Relaxed structures: Zr6BI12

In Zr6BI12, one Zr atom in 12 was replaced by Nb, Hf or Pb. All runs used one cell of 38 atoms, in which the atoms and the lattice relaxed.

Nb substituting for Zr in Zr6BI12 (R-3), 1 in 12, relaxed in r2SCAN:
38
Lattice="7.4246 4.2398 -6.866 -7.4061 4.2759 -6.8227 -0.0404 8.5668 6.876" pbc="T T T"
I -2.182 7.95 -10.466
I 0.511 10.744 -10.47
I 1.691 6.918 -10.406
I 3.546 5.29 -6.795
I -4.534 7.193 -6.815
I 1.076 13.125 -6.809
I -0.552 6.288 -6.678
I 2.219 9.191 -6.667
I -1.694 10.152 -6.682
Nb 6.184 5.455 -5.652
Zr -5.582 4.791 -5.496
Zr -0.476 15.25 -5.48
Zr 1.348 7.233 -4.723
Zr -1.843 8.026 -4.742
Zr 0.44 10.394 -4.737
I 1.073 4.597 -3.372
I -2.903 5.628 -3.416
I 3.916 7.534 -3.377
B -0.024 8.555 -3.392
I -3.996 9.579 -3.383
I 2.846 11.479 -3.365
I -1.12 12.506 -3.415
Zr -0.489 6.71 -2.057
Zr -1.393 9.873 -2.053
Zr 1.797 9.075 -2.041
Zr 0.455 1.834 -1.335
Zr -6.054 11.497 -1.326
Zr 5.566 12.292 -1.324
I 1.631 6.943 -0.1
I -2.264 7.895 -0.119
I 0.519 10.817 -0.106
I -1.112 3.875 0.049
I 4.511 9.901 0.01
I -3.466 11.805 0.024
B -7.375 12.775 -0.019
I -0.599 6.304 3.582
I 2.197 9.221 3.58
I -1.717 10.174 3.593

Nb substituting for Zr in Zr6BI12 (R-3), 1 in 12, relaxed in PBEsol:
38
Lattice="7.2075 4.1343 -6.6447 -7.2092 4.1513 -6.6354 -0.0136 8.3268 6.6656" pbc="T T T"
I -2.176 7.734 -10.091
I 0.483 10.486 -10.093
I 1.635 6.714 -10.028
I 3.361 5.176 -6.567
I -4.373 7.044 -6.619
I 1.066 12.7 -6.608
I -0.548 6.082 -6.549
I 2.191 8.945 -6.539
I -1.661 9.895 -6.546
Nb 5.951 5.366 -5.416
Zr -5.394 4.668 -5.309
Zr -0.475 14.787 -5.286
Zr 1.351 6.994 -4.63
Zr -1.825 7.79 -4.639
Zr 0.448 10.144 -4.633
I 1.066 4.396 -3.283
I -2.87 5.422 -3.323
I 3.903 7.288 -3.308
B -0.011 8.309 -3.301
I -3.941 9.322 -3.288
I 2.827 11.209 -3.27
I -1.1 12.225 -3.319
Zr -0.476 6.473 -1.976
Zr 1.805 8.825 -1.966
Zr -1.372 9.623 -1.97
Zr 0.45 1.836 -1.322
Zr -5.855 11.154 -1.318
Zr 5.376 11.953 -1.301
I 1.626 6.716 -0.057
I -2.216 7.665 -0.063
I 0.533 10.536 -0.057
I 4.344 9.589 0.022
I -3.29 11.459 0.01
B -7.178 12.437 -0.015
I -1.104 3.844 0.054
I -0.572 6.107 3.418
I 2.187 8.971 3.419
I -1.673 9.922 3.43

Hf substituting for Zr in Zr6BI12 (R-3), 1 in 12, relaxed in r2SCAN:
38
Lattice="7.4166 4.2707 -6.8329 -7.4153 4.2863 -6.8218 -0.0142 8.5722 6.8368" pbc="T T T"
I 1.68 6.948 -10.375
I -2.224 7.939 -10.392
I 0.524 10.805 -10.394
B 7.414 4.27 -6.832
I 3.484 5.305 -6.789
I -4.544 7.205 -6.812
I 1.088 13.176 -6.812
I -0.557 6.312 -6.688
I 2.225 9.212 -6.687
I -1.681 10.176 -6.691
Zr -5.582 4.799 -5.489
Hf 6.074 5.567 -5.509
Zr -0.466 15.278 -5.484
Zr 1.354 7.251 -4.742
Zr -1.833 8.05 -4.748
Zr 0.455 10.413 -4.748
I 1.077 4.617 -3.388
I -2.888 5.649 -3.417
I 3.954 7.536 -3.417
B -0.009 8.577 -3.406
I -3.976 9.6 -3.394
I 2.868 11.491 -3.388
I -1.102 12.524 -3.422
Zr -0.473 6.735 -2.069
Zr 1.816 9.09 -2.062
Zr -1.375 9.894 -2.064
Zr 0.465 1.835 -1.348
Zr -6.061 11.536 -1.331
Zr 5.582 12.31 -1.346
I 1.658 6.957 -0.121
I -2.241 7.922 -0.124
I 0.545 10.827 -0.122
I -1.11 3.909 0.017
I 4.532 9.918 -0.01
I -3.458 11.826 -0.008
I -0.562 6.311 3.548
I 2.219 9.217 3.549
I -1.689 10.175 3.553

Hf substituting for Zr in Zr6BI12 (R-3), 1 in 12, relaxed in PBEsol:
38
Lattice="7.2161 4.1601 -6.6291 -7.2149 4.1671 -6.6236 -0.0066 8.3362 6.6319" pbc="T T T"
I 1.651 6.739 -10.01
I -2.199 7.716 -10.025
I 0.526 10.549 -10.026
B 7.211 4.164 -6.625
I 3.313 5.187 -6.592
I -0.551 6.109 -6.553
I -4.369 7.059 -6.608
I 2.197 8.966 -6.552
I -1.652 9.923 -6.553
I 1.082 12.752 -6.609
Zr -5.392 4.681 -5.295
Hf 5.873 5.461 -5.309
Zr -0.462 14.824 -5.293
Zr 1.353 7.017 -4.639
Zr -1.823 7.816 -4.642
Zr 0.459 10.17 -4.641
I 1.073 4.42 -3.291
I -2.855 5.443 -3.322
I 3.926 7.308 -3.33
B -0.004 8.337 -3.309
I -3.932 9.353 -3.294
I 2.842 11.227 -3.29
I -1.086 12.247 -3.325
Zr -0.467 6.502 -1.979
Zr 1.817 8.849 -1.976
Zr -1.363 9.652 -1.976
Zr 0.464 1.832 -1.336
Zr -5.863 11.188 -1.325
Zr 5.394 11.973 -1.335
I 1.641 6.741 -0.066
I -2.204 7.698 -0.065
I 0.548 10.556 -0.065
I -1.094 3.885 0.007
I 4.367 9.601 -0.015
I -3.293 11.483 -0.01
I -0.553 6.112 3.385
I 2.196 8.97 3.387
I -1.656 9.923 3.389

Pb substituting for Zr in Zr6BI12 (R-3), 1 in 12, relaxed in r2SCAN:
38
Lattice="7.5778 4.3926 -6.9353 -7.5233 4.3466 -6.9056 0.0122 8.6304 6.8537" pbc="T T T"
I 1.737 7.077 -10.598
I -2.202 7.776 -10.372
I 1.024 10.986 -10.392
I 3.354 5.411 -7.085
I 1.053 13.397 -6.969
I -4.564 7.206 -6.918
B 7.503 4.496 -6.848
I -0.476 6.419 -6.79
I 2.28 9.379 -6.776
I -1.667 10.245 -6.805
Zr -0.418 15.536 -5.654
Zr -5.651 4.818 -5.59
Pb 6.122 5.855 -5.368
Zr 1.473 7.366 -4.875
Zr -1.795 8.105 -4.867
Zr 0.455 10.528 -4.864
I 1.288 4.797 -3.512
I -2.696 5.688 -3.546
B 0.04 8.639 -3.5
I -3.932 9.603 -3.514
I 2.787 11.669 -3.507
I -1.154 12.546 -3.522
I 3.948 7.843 -3.422
Zr -1.381 9.966 -2.156
Zr -0.374 6.761 -2.117
Zr 1.833 9.282 -2.124
Zr 0.521 1.833 -1.363
Zr -6.211 11.641 -1.397
Zr 5.756 12.545 -1.411
I -0.886 4.245 -0.255
I 1.757 7.153 -0.187
I -2.214 7.981 -0.234
I 0.498 10.969 -0.2
I 4.637 10.178 -0.083
I -3.566 11.867 -0.115
I -0.637 6.392 3.576
I 2.233 9.233 3.553
I -1.659 10.298 3.607

Pb substituting for Zr in Zr6BI12 (R-3), 1 in 12, relaxed in PBEsol:
38
Lattice="7.3439 4.2546 -6.7341 -7.284 4.234 -6.6823 -0.0124 8.3843 6.6443" pbc="T T T"
I 1.728 6.852 -10.209
I -2.176 7.543 -9.991
I 0.97 10.709 -10.012
I 3.159 5.246 -6.869
B 7.314 4.301 -6.692
I -4.383 7.088 -6.688
I -1.641 10.009 -6.654
I 1.062 12.932 -6.744
I -0.506 6.217 -6.633
I 2.256 9.103 -6.621
Zr -5.411 4.708 -5.373
Zr -0.422 15.026 -5.444
Pb 5.924 5.645 -5.242
Zr 0.468 10.288 -4.752
Zr 1.438 7.118 -4.748
Zr -1.811 7.898 -4.746
I 1.211 4.574 -3.373
I -2.712 5.498 -3.444
B 0.027 8.424 -3.399
I -3.912 9.415 -3.386
I 2.796 11.376 -3.386
I -1.103 12.299 -3.423
I 3.874 7.565 -3.299
Zr -1.375 9.748 -2.056
Zr -0.411 6.564 -2.029
Zr 1.813 9.027 -2.017
Zr 0.513 1.823 -1.362
Zr -5.963 11.265 -1.396
Zr 5.511 12.131 -1.427
I -0.941 4.14 -0.219
I -2.214 7.776 -0.169
I 1.687 6.91 -0.115
I 4.427 9.801 -0.086
I 0.497 10.703 -0.124
I -3.373 11.544 -0.104
I -0.626 6.148 3.402
I 2.191 8.984 3.382
I -1.661 10.008 3.428
